Relaxed structures: Ti6MoCo5

In Ti6MoCo5, one Ti atom in 12 (8-fold site) was replaced by Nb or Hf. All runs used one cell of 24 atoms, in which the atoms and the lattice relaxed.

Nb substituting for Ti (8-fold site) in Ti6MoCo5 (Immm), 1 in 12, spin-polarized, relaxed in PBEsol:
24
Lattice="-2.1007 -2.9894 -6.2864 2.1003 2.9965 -6.2897 4.2027 -5.9871 0.0035" pbc="T T T"
Co 2.101 -2.994 -12.547
Ti 2.115 -4.475 -10.461
Ti 2.101 -1.51 -10.456
Co 0.001 0.007 -10.454
Co 2.124 -5.994 -8.41
Ti 4.203 -4.497 -8.404
Co 2.116 -2.973 -8.409
Ti -0.001 -1.462 -8.402
Co 2.078 -0.007 -8.416
Ti 2.096 -7.449 -6.282
Ti 2.114 -4.519 -6.277
Mo 0 -2.988 -6.284
Mo 4.201 -2.989 -6.285
Ti 2.107 -1.462 -6.284
Co 0 0.003 -6.289
Ti 2.087 1.475 -6.282
Co 2.102 -5.988 -4.156
Ti 4.202 -4.503 -4.172
Co 2.099 -3.013 -4.177
Ti -0.013 -1.48 -4.185
Co 2.1 0.028 -4.172
Co 4.188 -5.973 -2.124
Ti 2.103 -4.488 -2.115
Nb 2.1 -1.513 -2.116

Hf substituting for Ti (8-fold site) in Ti6MoCo5 (Immm), 1 in 12, spin-polarized, relaxed in PBEsol:
24
Lattice="-2.1036 -3.0043 -6.3216 2.1047 2.9905 -6.3154 4.209 -5.9953 -0.0069" pbc="T T T"
Co 2.107 -3.025 -12.584
Co 4.206 -5.998 -10.507
Ti 2.135 -4.493 -10.532
Ti 2.103 -1.521 -10.51
Co 2.161 -6.036 -8.464
Co 2.138 -2.978 -8.453
Co 2.05 -0.044 -8.451
Ti 4.211 -4.519 -8.446
Ti 0.002 -1.478 -8.444
Ti 2.103 -7.468 -6.332
Co 4.209 -5.995 -6.322
Ti 2.118 -4.532 -6.309
Mo -0.001 -2.979 -6.288
Mo 4.211 -3.004 -6.317
Ti 2.107 -1.476 -6.312
Ti 2.092 1.471 -6.303
Co 2.104 -6 -4.187
Ti 4.212 -4.515 -4.199
Co 2.111 -3.057 -4.226
Ti -0.029 -1.483 -4.214
Co 2.104 0.04 -4.231
Hf 2.103 -1.536 -2.152
Co 4.176 -5.967 -2.143
Ti 2.104 -4.517 -2.13
